HgMn3STe3 (C2)

HgMn3STe3 was derived from HgZn3STe3 (Amm2; itself made from ZnTe by substitution) by replacing Zn by Mn.

Method
We optimised the atoms and lattice with plane-wave PBEsol in our DFT code, keeping the symmetry. We then ran the hybrid HSE06 (VASP) on the result.

Computing times, on virtual CPUs of a shared AMD EPYC server
Method | k-points | One run
PBEsol (our DFT code) | 4×4×3 | 89 s on 2 CPUs
r2SCAN (our DFT code) | 4×4×3 | 2.8 min on 2 CPUs
TASK (GPAW) | 4×4×3 | not given
HSE06 (VASP) | 2×2×2 | not given
One run is the wall time to compute the 16-atom cell from scratch, at fixed geometry with those k-points, plus any analysis of its bands, orbitals and charges, which differs between methods.

The relaxed crystal lies within 0.1 Å of the higher symmetry Amm2. In a test of crystals so near a higher symmetry, about one in twenty had stopped over 1 meV per atom short of its minimum. Spin-orbit coupling is left out of the properties listed below, though the crystal holds Hg and Te. The formation energy's elemental references include antiferromagnetic fcc Mn and the S8 molecule. Bulk HgMn3STe3 was computed with one antiparallel order, which can lower its symmetry. At its relaxed geometry under PBEsol, the parallel order ends about 235 meV per magnetic atom higher, and no other order was tried.

Structure
The crystal is monoclinic (C2). Its 16-atom cell in POSCAR format:
HgMn3STe3
1.0
-0.0264 4.2785 6.0723
0.0264 -4.2785 6.0723
8.4815 -0.0527 0
S Mn Te Hg
2 6 6 2
Direct
0.8762 0.8762 0
0.8762 0.8762 0.5
0.7714 0.2066 0.0015
0.2642 0.2642 0.25
0.2066 0.7714 0.9985
0.7714 0.2066 0.5015
0.2643 0.2643 0.75
0.2066 0.7714 0.4985
0.8888 0.3512 0.2529
0.3929 0.3929 0
0.3512 0.8888 0.2471
0.8888 0.3512 0.7529
0.3929 0.3929 0.5
0.3512 0.8888 0.7471
0.7486 0.7486 0.25
0.7486 0.7486 0.75

Properties
Band gap (eV): PBEsol gives 0.43, HSE06 gives 1.25
Formation energy (eV/atom): PBEsol gives −0.074
Volume per atom (Å³): PBEsol gives 27.54
Bulk modulus (GPa): PBEsol gives 42

In PBEsol the gap is indirect; the valence edge is mainly Te p and Mn d. r2SCAN in our DFT code disagrees on the formation energy, giving −0.564 eV/atom. The machine-learned potential MACE-MPA-0 disagrees on the volume per atom, giving 31.32 Å³.

Stability
At 0 K, PBEsol finds no imaginary vibration at the zone centre.